Relaxed structures: Mo3Al4

In Mo3Al4, every Mo atom was replaced by Nb or Ta. Each began in the structure of Mo3Al4, and the atoms and the lattice relaxed within its symmetry.

Ta3Al4 (I4/mmm), unstable to distortion according to a learned potential, relaxed in PBEsol (VASP):
{"group": "I4/mmm", "cell": {"a": 3.303, "c": 21.397}, "sites": [["Al", "4e", 0, 0, 0.1447], ["Al", "4e", 0, 0, 0.4237], ["Ta", "2a", 0, 0, 0], ["Ta", "4e", 0, 0, 0.282]]}

Ta3Al4 (I4/mmm), held on the lattice of Mo3Al4, relaxed in r2SCAN (VASP):
{"group": "I4/mmm", "cell": {"a": 3.205, "c": 20.705}, "sites": [["Al", "4e", 0, 0, 0.1428], ["Al", "4e", 0, 0, 0.4231], ["Ta", "2a", 0, 0, 0], ["Ta", "4e", 0, 0, 0.2834]]}

Ta3Al4 (I4/mmm), held on the lattice of Mo3Al4, relaxed in PBEsol (VASP):
{"group": "I4/mmm", "cell": {"a": 3.195, "c": 20.661}, "sites": [["Al", "4e", 0, 0, 0.143], ["Al", "4e", 0, 0, 0.4236], ["Ta", "2a", 0, 0, 0], ["Ta", "4e", 0, 0, 0.2833]]}
